Relaxed structures: NbTaMo2

Films of NbTaMo2 with (110) faces were cut to different thicknesses. Each has the bulk's composition, and bare surfaces. The in-plane lattice was held at the bulk's, and all atoms relaxed.

The (110) surface of NbTaMo2 (Fm-3m), 4.5 Å film, relaxed in PBEsol (VASP):
8
Lattice="4.5186 0 0 0 6.3902 0 0 0 15.2575" pbc="T T F"
Nb 2.259 0 6.55
Mo 0 1.621 6.593
Ta 2.259 3.195 6.593
Mo 0 4.77 6.593
Ta 0 0 8.664
Mo 2.259 1.575 8.664
Nb 0 3.195 8.708
Mo 2.259 4.816 8.664

The (110) surface of NbTaMo2 (Fm-3m), 4.5 Å film, relaxed in PBE (CP2K):
8
Lattice="4.5742 0 0 0 6.469 0 0 0 15.2575" pbc="T T F"
Nb 2.287 0 6.53
Mo 0 1.652 6.582
Ta 2.287 3.234 6.604
Mo 0 4.817 6.582
Ta 0 0 8.653
Mo 2.287 1.583 8.675
Nb 0 3.234 8.728
Mo 2.287 4.886 8.675

The (110) surface of NbTaMo2 (Fm-3m), 6.8 Å film, relaxed in PBEsol (VASP):
12
Lattice="4.5186 0 0 0 6.3902 0 0 0 17.5149" pbc="T T F"
Nb 2.259 0 6.545
Mo 0 1.601 6.546
Ta 2.259 3.195 6.544
Mo 0 4.789 6.546
Ta 0 0 8.757
Mo 2.259 1.603 8.757
Nb 0 3.195 8.757
Mo 2.259 4.787 8.757
Nb 2.259 0 10.97
Mo 0 1.601 10.969
Ta 2.259 3.195 10.971
Mo 0 4.789 10.969

The (110) surface of NbTaMo2 (Fm-3m), 6.8 Å film, relaxed in PBE (CP2K):
12
Lattice="4.5742 0 0 0 6.469 0 0 0 17.5149" pbc="T T F"
Nb 2.287 0 6.522
Mo 0 1.623 6.517
Ta 2.287 3.234 6.529
Mo 0 4.846 6.517
Ta 0 0 8.757
Mo 2.287 1.622 8.757
Nb 0 3.234 8.757
Mo 2.287 4.847 8.757
Nb 2.287 0 10.993
Mo 0 1.623 10.998
Ta 2.287 3.234 10.986
Mo 0 4.846 10.998

The (110) surface of NbTaMo2 (Fm-3m), 9.0 Å film, relaxed in PBEsol (VASP):
16
Lattice="4.5186 0 0 0 6.3902 0 0 0 19.7724" pbc="T T F"
Nb 2.259 0 6.564
Mo 0 1.603 6.553
Ta 2.259 3.195 6.573
Mo 0 4.787 6.553
Ta 0 0 8.744
Mo 2.259 1.599 8.744
Mo 2.259 4.791 8.744
Nb 0 3.195 8.751
Nb 2.259 0 11.021
Mo 0 1.596 11.028
Ta 2.259 3.195 11.029
Mo 0 4.794 11.028
Ta 0 0 13.2
Mo 2.259 1.592 13.22
Nb 0 3.195 13.208
Mo 2.259 4.798 13.22

The (110) surface of NbTaMo2 (Fm-3m), 9.0 Å film, relaxed in PBE (CP2K):
16
Lattice="4.5742 0 0 0 6.469 0 0 0 19.7724" pbc="T T F"
Nb 2.287 0 6.53
Mo 0 1.625 6.513
Ta 2.287 3.234 6.549
Mo 0 4.844 6.513
Ta 0 0 8.726
Mo 2.287 1.618 8.733
Nb 0 3.234 8.739
Mo 2.287 4.851 8.733
Nb 2.287 0 11.033
Mo 0 1.616 11.04
Ta 2.287 3.234 11.046
Mo 0 4.853 11.04
Ta 0 0 13.223
Nb 0 3.234 13.242
Mo 2.287 1.609 13.259
Mo 2.287 4.859 13.259
